Relaxed structures: Ba3ZrTi2O9

A uniaxial stress strained Ba3ZrTi2O9 along [001]. Positive strain is tensile. The atoms and the rest of the lattice relaxed, so that the only stress is the imposed one.

Ba3ZrTi2O9 (Pmm2), -2% uniaxial strain along [001], relaxed in r2SCAN (VASP):
{"group": "Pmm2", "cell": {"a": 4.093, "b": 12.16, "c": 4.076}, "sites": [["Ba", "1b", 0, 0.5, 0.0077], ["Ba", "2g", 0, 0.1755, 0.002], ["O", "1a", 0, 0, 0.4946], ["O", "1c", 0.5, 0, 0.9947], ["O", "1d", 0.5, 0.5, 0.4851], ["O", "2g", 0, 0.337, 0.492], ["O", "2h", 0.5, 0.1768, 0.488], ["O", "2h", 0.5, 0.3372, 0.9759], ["Ti", "2h", 0.5, 0.3374, 0.5229], ["Zr", "1c", 0.5, 0, 0.496]]}

Ba3ZrTi2O9 (Pmm2), -2% uniaxial strain along [001], relaxed in PBEsol (VASP):
{"group": "Pmm2", "cell": {"a": 4.069, "b": 12.086, "c": 4.045}, "sites": [["Ba", "1b", 0, 0.5, 0.0078], ["Ba", "2g", 0, 0.1757, 0.0021], ["O", "1a", 0, 0, 0.4946], ["O", "1c", 0.5, 0, 0.9947], ["O", "1d", 0.5, 0.5, 0.4842], ["O", "2g", 0, 0.3371, 0.492], ["O", "2h", 0.5, 0.1767, 0.4872], ["O", "2h", 0.5, 0.3373, 0.9783], ["Ti", "2h", 0.5, 0.3374, 0.5215], ["Zr", "1c", 0.5, 0, 0.496]]}

Ba3ZrTi2O9 (Pmm2), -1% uniaxial strain along [001], relaxed in r2SCAN (VASP):
{"group": "Pmm2", "cell": {"a": 4.085, "b": 12.13, "c": 4.117}, "sites": [["Ba", "1a", 0, 0, 0.01], ["Ba", "2g", 0, 0.3246, 0.0035], ["O", "1b", 0, 0.5, 0.4943], ["O", "1c", 0.5, 0, 0.4834], ["O", "1d", 0.5, 0.5, 0.9947], ["O", "2g", 0, 0.163, 0.4915], ["O", "2h", 0.5, 0.1628, 0.9723], ["O", "2h", 0.5, 0.3232, 0.487], ["Ti", "2h", 0.5, 0.1626, 0.526], ["Zr", "1d", 0.5, 0.5, 0.4967]]}

Ba3ZrTi2O9 (Pmm2), +1% uniaxial strain along [001], relaxed in r2SCAN (VASP):
{"group": "Pmm2", "cell": {"a": 4.07, "b": 12.072, "c": 4.201}, "sites": [["Ba", "1a", 0, 0, 0.0149], ["Ba", "2g", 0, 0.325, 0.0071], ["O", "1b", 0, 0.5, 0.4923], ["O", "1c", 0.5, 0, 0.4801], ["O", "1d", 0.5, 0.5, 0.9943], ["O", "2g", 0, 0.163, 0.4907], ["O", "2h", 0.5, 0.1628, 0.9654], ["O", "2h", 0.5, 0.3234, 0.4849], ["Ti", "2h", 0.5, 0.1625, 0.5314], ["Zr", "1d", 0.5, 0.5, 0.499]]}

Ba3ZrTi2O9 (Pmm2), +2% uniaxial strain along [001], relaxed in r2SCAN (VASP):
{"group": "Pmm2", "cell": {"a": 4.063, "b": 12.044, "c": 4.242}, "sites": [["Ba", "1a", 0, 0, 0.0179], ["Ba", "2g", 0, 0.3251, 0.0096], ["O", "1b", 0, 0.5, 0.4879], ["O", "1c", 0.5, 0, 0.4787], ["O", "1d", 0.5, 0.5, 0.9928], ["O", "2g", 0, 0.1629, 0.4906], ["O", "2h", 0.5, 0.1628, 0.9625], ["O", "2h", 0.5, 0.3234, 0.4838], ["Ti", "2h", 0.5, 0.1624, 0.5341], ["Zr", "1d", 0.5, 0.5, 0.5012]]}

Ba3ZrTi2O9 (Pmm2), +2% uniaxial strain along [001], other dimensions held, relaxed in r2SCAN (VASP):
{"group": "Pmm2", "cell": {"a": 4.077, "b": 12.1, "c": 4.242}, "sites": [["Ba", "1a", 0, 0, 0.0183], ["Ba", "2g", 0, 0.325, 0.0098], ["O", "1b", 0, 0.5, 0.4867], ["O", "1c", 0.5, 0, 0.4795], ["O", "1d", 0.5, 0.5, 0.9924], ["O", "2g", 0, 0.163, 0.4905], ["O", "2h", 0.5, 0.1628, 0.9621], ["O", "2h", 0.5, 0.3234, 0.4844], ["Ti", "2h", 0.5, 0.1625, 0.5342], ["Zr", "1d", 0.5, 0.5, 0.5008]]}
